Relaxed structures: Ta2Si2CGe3

Hydrostatic pressure was applied to Ta2Si2CGe3. The atoms and the lattice relaxed at each pressure.

Ta2Si2CGe3 (Cmm2), at 4 GPa, relaxed in LDA (VASP):
{"group": "Cmm2", "cell": {"a": 8.721, "b": 15.744, "c": 3.47}, "sites": [["C", "2a", 0, 0, 0.5626], ["C", "2b", 0, 0.5, 0.5626], ["Ge", "4e", 0, 0.2226, 0.0625], ["Ge", "8f", 0.2301, 0.3767, 0.0625], ["Si", "4c", 0.25, 0.25, 0.5624], ["Si", "4e", 0, 0.1109, 0.5625], ["Ta", "4d", 0.2496, 0.5, 0.5625], ["Ta", "4e", 0, 0.3634, 0.5625]]}

Ta2Si2CGe3 (started in Cmm2), at 8 GPa, relaxed in LDA (VASP):
{"group": "Cmmm", "cell": {"a": 8.67, "b": 15.652, "c": 3.421}, "sites": [["C", "2c", 0, 0.5, 0.5], ["C", "2d", 0, 0, 0.5], ["Ge", "4i", 0, 0.2233, 0], ["Ge", "8p", 0.232, 0.3759, 0], ["Si", "4f", 0.25, 0.25, 0.5], ["Si", "4j", 0, 0.1112, 0.5], ["Ta", "4h", 0.2498, 0, 0.5], ["Ta", "4j", 0, 0.363, 0.5]]}

Ta2Si2CGe3 (started in Cmm2), at 12 GPa, relaxed in LDA (VASP):
{"group": "Cmmm", "cell": {"a": 8.622, "b": 15.576, "c": 3.378}, "sites": [["C", "2c", 0, 0.5, 0.5], ["C", "2d", 0, 0, 0.5], ["Ge", "4i", 0, 0.2239, 0], ["Ge", "8p", 0.2337, 0.3752, 0], ["Si", "4f", 0.25, 0.25, 0.5], ["Si", "4j", 0, 0.1114, 0.5], ["Ta", "4h", 0.2494, 0, 0.5], ["Ta", "4j", 0, 0.3629, 0.5]]}
